Relaxed structures from a DFT study of Sc on Al's site in Al2O3 (R-3c); neutral

They can include metastable forms, forms that only their symmetry keeps from distorting, and reference structures, such as a clean host or a free molecule. Many lattices were held, and may come from another functional.

A supercell with the defect (31 Al, 48 O and 1 Sc atoms), relaxed in r2SCAN:
80
Lattice="-4.7539 -8.2341 0 -9.5079 0 0 -4.7539 -2.7447 -8.6536" pbc="T T T"
Al -14.263 -8.234 -8.411
Al -9.512 -8.193 -8.437
Al -11.847 -4.135 -8.437
Al -7.165 -4.141 -8.437
O -13.377 -9.591 -7.563
O -8.501 -9.464 -7.609
O -11.152 -8.354 -7.567
O -15.88 -8.321 -7.563
O -13.53 -6.788 -7.563
O -8.773 -6.732 -7.58
O -10.953 -5.505 -7.58
O -6.204 -5.48 -7.568
O -13.453 -4.375 -7.609
O -8.799 -4.23 -7.579
O -11.168 -2.631 -7.568
O -6.57 -2.628 -7.609
Sc -4.754 -2.746 -6.846
Al -11.88 -6.866 -6.731
Al -7.131 -6.855 -6.731
Al -9.514 -2.748 -6.731
Al -9.508 -5.49 -6.251
Al -16.606 -9.578 -6.237
Al -11.927 -9.592 -6.237
Al -14.254 -5.533 -6.237
O -14.978 -9.717 -5.397
O -10.296 -9.69 -5.35
O -12.622 -8.114 -5.398
O -7.861 -8.115 -5.402
O -15.187 -6.874 -5.397
O -10.428 -6.861 -5.409
O -12.605 -5.605 -5.402
O -7.86 -5.602 -5.409
O -5.478 -4.074 -5.351
O -10.237 -4.008 -5.41
O -8.059 -2.751 -5.402
O -12.751 -2.708 -5.35
Al -14.262 -8.235 -4.555
Al -9.515 -8.228 -4.56
Al -11.876 -4.115 -4.56
Al -7.133 -4.127 -4.56
Al -11.886 -6.857 -4.084
Al -7.135 -6.865 -4.084
Al -9.504 -2.746 -4.084
Al -4.754 -2.745 -4.089
O -10.975 -8.221 -3.225
O -6.21 -8.235 -3.24
O -13.535 -6.973 -3.24
O -8.786 -6.969 -3.249
O -11.152 -5.373 -3.249
O -6.409 -5.393 -3.225
O -8.587 -4.124 -3.25
O -3.826 -4.111 -3.244
O -11.14 -2.852 -3.224
O -6.401 -2.865 -3.244
O -8.78 -1.258 -3.24
O -4.035 -1.257 -3.244
Al -9.508 -5.49 -2.405
Al -4.746 -5.487 -2.412
Al -7.133 -1.381 -2.412
Al -2.383 -1.366 -2.412
Al -14.262 -8.234 -1.921
Al -9.518 -8.232 -1.932
Al -11.879 -4.11 -1.932
Al -7.128 -4.127 -1.932
O -12.62 -8.346 -1.061
O -7.876 -8.349 -1.109
O -5.481 -6.759 -1.061
O -10.236 -6.749 -1.085
O -12.799 -5.474 -1.109
O -8.055 -5.491 -1.084
O -10.234 -4.232 -1.084
O -5.48 -4.228 -1.085
O -7.85 -2.648 -1.11
O -3.108 -2.633 -1.085
O -10.424 -1.367 -1.061
O -5.675 -1.376 -1.085
Al -7.161 -6.865 -0.249
Al -11.874 -6.835 -0.249
Al -9.49 -2.769 -0.249
Al -4.754 -2.745 -0.241

A supercell with the defect (63 Al, 96 O and 1 Sc atoms), relaxed in r2SCAN:
160
Lattice="9.5079 -5.4894 -4.3268 0 10.9788 -4.3268 9.5079 5.4894 4.3268" pbc="T T T"
Sc 9.508 5.489 -6.843
Al 9.514 2.702 -6.238
Al 7.09 6.877 -6.238
Al 11.918 6.889 -6.238
O 8.78 -1.478 -5.411
O 8.581 1.357 -5.405
O 11.166 2.63 -5.406
O 6.202 5.483 -5.406
O 13.55 6.753 -5.405
O 6.392 8.358 -5.405
O 11.155 8.355 -5.406
O 8.783 4.162 -5.348
O 11.019 5.526 -5.348
O 8.72 6.78 -5.348
Al 9.514 0.008 -4.564
Al 7.127 4.106 -4.554
Al 11.896 4.119 -4.554
Al 4.758 8.225 -4.564
Al 9.5 8.242 -4.554
Al 14.252 8.235 -4.564
Al 9.502 -2.7 -4.111
Al 7.128 1.368 -4.082
Al 11.887 1.375 -4.09
Al 4.755 5.485 -4.09
Al 9.508 5.489 -4.08
Al 14.266 5.489 -4.082
Al 2.418 9.589 -4.111
Al 7.129 9.611 -4.082
Al 11.881 9.607 -4.09
Al 16.603 9.58 -4.111
O 10.518 -3.974 -3.283
O 10.238 -1.239 -3.251
O 3.315 8.221 -3.251
O 0.807 9.346 -3.283
O 14.97 9.486 -3.251
O 17.198 11.096 -3.283
O 7.86 -2.86 -3.241
O 5.482 -1.256 -3.245
O 8.051 -0.001 -3.243
O 12.807 0.004 -3.249
O 5.479 1.261 -3.245
O 10.235 1.27 -3.248
O 7.849 2.843 -3.226
O 12.615 2.856 -3.245
O 5.674 4.115 -3.245
O 10.435 4.12 -3.234
O 15.184 4.115 -3.245
O 3.108 5.375 -3.249
O 7.859 5.371 -3.234
O 12.629 5.376 -3.226
O 17.362 5.375 -3.245
O 5.49 6.969 -3.248
O 10.23 6.977 -3.234
O 14.991 6.973 -3.243
O 8.045 8.249 -3.226
O 12.798 8.229 -3.248
O 17.563 8.238 -3.241
O 5.481 9.496 -3.243
O 10.234 9.497 -3.245
O 3.1 11.091 -3.241
O 7.86 11.092 -3.245
O 12.609 11.089 -3.249
O 5.679 12.348 -3.245
Al 7.131 -1.369 -2.402
Al 11.886 -1.366 -2.408
Al 4.754 2.746 -2.405
Al 9.507 2.749 -2.403
Al 14.26 2.744 -2.405
Al 2.381 6.857 -2.408
Al 7.134 6.86 -2.403
Al 11.882 6.859 -2.403
Al 16.636 6.861 -2.402
Al 4.756 10.977 -2.402
Al 9.509 10.978 -2.405
Al 14.256 10.977 -2.408
Al 4.756 0.001 -1.927
Al 9.507 0.005 -1.922
Al 14.253 0.002 -1.935
Al 2.383 4.124 -1.935
Al 7.132 4.116 -1.919
Al 11.885 4.119 -1.919
Al 16.637 4.119 -1.927
Al 4.758 8.232 -1.922
Al 9.506 8.233 -1.919
Al 14.258 8.231 -1.922
Al 7.13 12.349 -1.927
Al 11.888 12.343 -1.935
O 3.838 -1.375 -1.084
O 8.585 -1.367 -1.08
O 13.338 -1.369 -1.082
O 1.644 -0.108 -1.064
O 6.402 -0.108 -1.081
O 11.156 -0.107 -1.086
O 15.894 -0.114 -1.109
O 4.032 1.485 -1.085
O 8.78 1.484 -1.079
O 13.529 1.486 -1.09
O 18.287 1.478 -1.064
O 6.212 2.745 -1.078
O 10.963 2.747 -1.081
O 15.713 2.75 -1.085
O 1.462 2.76 -1.109
O 4.03 4.009 -1.09
O 8.78 4.006 -1.076
O 13.532 4.008 -1.078
O 1.653 5.601 -1.082
O 6.405 5.601 -1.081
O 11.156 5.601 -1.076
O 15.908 5.598 -1.081
O 3.837 6.86 -1.086
O 8.587 6.862 -1.076
O 13.34 6.862 -1.079
O 6.403 8.122 -1.079
O 11.155 8.121 -1.081
O 15.907 8.119 -1.08
O 4.031 9.717 -1.08
O 8.778 9.715 -1.078
O 13.53 9.715 -1.086
O 6.213 10.977 -1.081
O 10.964 10.974 -1.09
O 8.778 12.233 -1.085
O 13.532 12.236 -1.082
O 6.397 13.832 -1.084
O 11.167 13.822 -1.109
O 8.592 15.098 -1.064
Al 2.394 1.402 -0.25
Al 16.604 1.373 -0.25
Al 9.525 13.693 -0.25
Al 7.134 1.371 -0.241
Al 11.883 1.373 -0.246
Al 4.755 5.49 -0.246
Al 9.508 5.489 -0.24
Al 14.261 5.492 -0.241
Al 7.128 9.604 -0.241
Al 11.885 9.604 -0.246
Al 9.508 2.744 0.24
Al 4.772 2.751 0.238
Al 14.247 2.757 0.238
Al 7.13 6.862 0.24
Al 11.885 6.862 0.24
Al 9.504 10.96 0.238
O 10.425 1.369 1.076
O 15.141 1.401 1.089
O 7.86 2.637 1.086
O 12.605 2.635 1.072
O 3.15 2.655 1.089
O 5.487 4.234 1.072
O 10.232 4.229 1.085
O 8.054 5.492 1.085
O 12.802 5.489 1.086
O 10.237 6.747 1.085
O 5.48 6.755 1.076
O 7.861 8.342 1.086
O 12.618 8.345 1.076
O 10.43 9.599 1.072
O 10.232 12.412 1.089
Al 7.128 4.124 1.915
Al 11.88 4.111 1.915
Al 9.515 8.233 1.915
Al 9.508 5.489 2.401

A supercell with the defect (31 Al, 48 O and 1 Sc atoms), relaxed in HSE06:
80
Lattice="-4.7509 -8.2288 0 -9.5018 0 0 -4.7509 -2.7429 -8.6486" pbc="T T T"
Al -14.254 -8.229 -8.406
Al -9.505 -8.188 -8.432
Al -11.84 -4.132 -8.432
Al -7.161 -4.137 -8.432
O -13.368 -9.585 -7.559
O -8.497 -9.462 -7.606
O -15.87 -8.316 -7.559
O -11.145 -8.348 -7.563
O -13.522 -6.783 -7.559
O -8.768 -6.727 -7.576
O -10.946 -5.501 -7.576
O -6.201 -5.477 -7.564
O -13.447 -4.369 -7.605
O -8.793 -4.227 -7.575
O -11.161 -2.629 -7.564
O -6.562 -2.626 -7.606
Sc -4.751 -2.744 -6.836
Al -11.872 -6.861 -6.729
Al -7.127 -6.851 -6.729
Al -9.508 -2.746 -6.729
Al -16.595 -9.57 -6.233
Al -11.921 -9.585 -6.233
Al -14.245 -5.531 -6.233
Al -9.502 -5.486 -6.247
O -14.968 -9.711 -5.394
O -12.614 -8.108 -5.395
O -7.857 -8.11 -5.4
O -15.178 -6.87 -5.394
O -10.422 -6.857 -5.407
O -12.597 -5.601 -5.399
O -7.855 -5.599 -5.407
O -5.474 -4.069 -5.35
O -10.23 -4.005 -5.408
O -8.053 -2.749 -5.399
O -10.289 -9.684 -5.349
O -12.745 -2.706 -5.35
Al -14.253 -8.229 -4.554
Al -9.51 -8.223 -4.559
Al -11.869 -4.111 -4.559
Al -7.128 -4.124 -4.559
Al -11.878 -6.852 -4.081
Al -7.131 -6.86 -4.081
Al -9.498 -2.745 -4.081
Al -4.752 -2.743 -4.083
O -10.968 -8.216 -3.224
O -6.206 -8.229 -3.239
O -13.526 -6.968 -3.238
O -8.781 -6.965 -3.248
O -11.145 -5.369 -3.248
O -6.405 -5.389 -3.224
O -8.581 -4.121 -3.249
O -3.824 -4.108 -3.243
O -11.133 -2.85 -3.223
O -6.397 -2.863 -3.242
O -8.775 -1.257 -3.239
O -4.033 -1.256 -3.243
Al -9.502 -5.486 -2.405
Al -4.743 -5.484 -2.412
Al -7.129 -1.38 -2.412
Al -2.382 -1.365 -2.412
Al -14.253 -8.229 -1.919
Al -9.512 -8.227 -1.931
Al -11.871 -4.107 -1.93
Al -7.124 -4.124 -1.931
O -12.612 -8.341 -1.062
O -7.871 -8.344 -1.109
O -5.477 -6.754 -1.062
O -10.23 -6.744 -1.085
O -12.791 -5.471 -1.11
O -8.05 -5.488 -1.084
O -10.227 -4.229 -1.084
O -5.476 -4.226 -1.085
O -7.845 -2.646 -1.11
O -3.106 -2.631 -1.085
O -10.418 -1.366 -1.061
O -5.671 -1.375 -1.085
Al -7.155 -6.862 -0.251
Al -11.867 -6.831 -0.25
Al -9.484 -2.766 -0.25
Al -4.751 -2.743 -0.242

A supercell with the defect (31 Al, 48 O and 1 Sc atoms), relaxed in PBEsol:
80
Lattice="-4.7727 -8.2666 0 -9.5455 0 0 -4.7727 -2.7555 -8.6721" pbc="T T T"
Al -9.55 -8.227 -8.451
Al -7.192 -4.156 -8.451
Al -11.896 -4.149 -8.452
Al -14.319 -8.267 -8.427
O -13.426 -9.629 -7.581
O -8.538 -9.509 -7.621
O -15.945 -8.357 -7.58
O -11.198 -8.388 -7.585
O -13.586 -6.811 -7.581
O -8.809 -6.757 -7.596
O -10.995 -5.526 -7.597
O -6.227 -5.503 -7.585
O -13.51 -4.386 -7.62
O -8.833 -4.247 -7.595
O -11.213 -2.639 -7.585
O -6.589 -2.637 -7.621
Sc -4.773 -2.757 -6.861
Al -11.928 -6.892 -6.749
Al -7.159 -6.883 -6.749
Al -9.551 -2.758 -6.749
Al -9.546 -5.511 -6.262
Al -16.674 -9.618 -6.248
Al -11.971 -9.631 -6.248
Al -14.311 -5.552 -6.248
O -15.036 -9.758 -5.41
O -10.333 -9.733 -5.366
O -12.671 -8.145 -5.41
O -7.892 -8.146 -5.415
O -15.25 -6.901 -5.41
O -10.472 -6.888 -5.422
O -12.654 -5.629 -5.414
O -7.89 -5.626 -5.422
O -5.498 -4.084 -5.367
O -10.277 -4.022 -5.423
O -8.092 -2.761 -5.414
O -12.808 -2.719 -5.366
Al -14.319 -8.267 -4.569
Al -9.553 -8.262 -4.574
Al -11.925 -4.13 -4.574
Al -7.161 -4.142 -4.574
Al -11.933 -6.884 -4.09
Al -7.164 -6.892 -4.091
Al -9.542 -2.757 -4.091
Al -4.773 -2.755 -4.098
O -8.821 -6.998 -3.256
O -11.197 -5.392 -3.257
O -8.619 -4.14 -3.257
O -3.84 -4.127 -3.253
O -6.427 -2.877 -3.252
O -4.052 -1.26 -3.252
O -11.017 -8.253 -3.233
O -6.232 -8.267 -3.248
O -13.589 -7.002 -3.247
O -6.436 -5.412 -3.233
O -11.185 -2.865 -3.232
O -8.816 -1.261 -3.248
Al -9.546 -5.511 -2.414
Al -4.766 -5.509 -2.421
Al -7.161 -1.386 -2.421
Al -2.392 -1.372 -2.421
Al -14.319 -8.267 -1.922
Al -9.555 -8.265 -1.934
Al -11.926 -4.127 -1.934
Al -7.157 -4.142 -1.934
O -12.669 -8.38 -1.064
O -7.904 -8.384 -1.11
O -10.275 -6.774 -1.088
O -5.502 -6.784 -1.065
O -12.853 -5.497 -1.11
O -8.089 -5.512 -1.087
O -10.274 -4.251 -1.087
O -5.501 -4.246 -1.089
O -7.881 -2.655 -1.111
O -3.12 -2.643 -1.089
O -10.467 -1.373 -1.064
O -5.699 -1.381 -1.089
Al -11.921 -6.863 -0.252
Al -7.188 -6.892 -0.252
Al -9.529 -2.779 -0.252
Al -4.773 -2.756 -0.246
